Cubic Mn4AgAu3Cu4Al4 from first principles

Mn4AgAu3Cu4Al4 was built from MnAuCuAl (F-43m) by replacing 25% of the Au by Ag in an ordered pattern.

How was it computed?
The geometry is from PBEsol (VASP, 500 eV cutoff) under symmetry constraints.

Computing times, on virtual CPUs of a shared Intel Xeon server
Method | k-points | One run
PBEsol (VASP) | 5×5×5 | not given
PBEsol+DMFT (w2dynamics) | 6×6×6 | 10 min on 8 CPUs
One run is the wall time to compute the 16-atom cell from scratch, at fixed geometry with those k-points, plus any analysis of its bands, orbitals and charges, which differs between methods. DMFT's k-points and times are for primitive cells, which can have fewer atoms, and one run covers its bands and all the iterations of its loop.

The formation energy's elemental references include antiferromagnetic fcc Mn. The orbital moments come from the runs for the magnetic anisotropy, which add spin-orbit coupling to each method's collinear density on a finer k-mesh than the one listed (in the first method, 7×7×7), with the spins along a cube axis. The element is Mn. Such a moment is a mean over its atoms, is positive along an atom's spin, and counts only what lies near the atom, in a way that differs between programs. In tests, PBEsol's were about right for Ni, but 25 to 40% below the measured ones for Fe and Co. Bulk Mn4AgAu3Cu4Al4 was computed with parallel spins. At its relaxed geometry under PBEsol, the lower of two antiparallel starts ends about 70 meV per magnetic atom higher, and no other order was tried.

Where are the atoms?
The crystal is cubic (P-43m). Its primitive cell in extended XYZ format, in Å:
16
Lattice="0 0 6.09 0 -6.09 0 6.09 0 0" pbc="T T T"
Al 3.046 -3.044 3.046
Al 6.089 -0.001 3.046
Al 6.089 -3.044 6.089
Al 3.046 -0.001 6.089
Mn 0.003 -6.087 0.003
Mn 3.042 -3.048 0.003
Mn 3.042 -6.087 3.042
Mn 0.003 -3.048 3.042
Cu 4.567 -1.522 4.567
Cu 1.522 -4.567 4.567
Cu 1.522 -1.522 1.522
Cu 4.567 -4.567 1.522
Ag 1.522 -4.567 1.522
Au 4.567 -1.522 1.522
Au 4.567 -4.567 4.567
Au 1.522 -1.522 4.567

What does the calculation predict?
Formation energy (eV/atom): PBEsol gives −0.123
Spin moment per atom (μB): PBEsol gives 0.90
Volume per atom (Å³): PBEsol gives 14.12
Orbital moment of the most magnetic element (μB): PBEsol gives 0.007

It has no band gap in PBEsol. Dynamical mean-field theory (PBEsol+DMFT in w2dynamics; U = 6 eV and J = 0.76 eV on Mn d) describes the paramagnet at 600 K. Such results depend on U and J. The paramagnet is a metal whose carriers scatter strongly off the large moments of Mn, so no mass enhancement is given. It has unscreened d moments of up to 3.5 μB.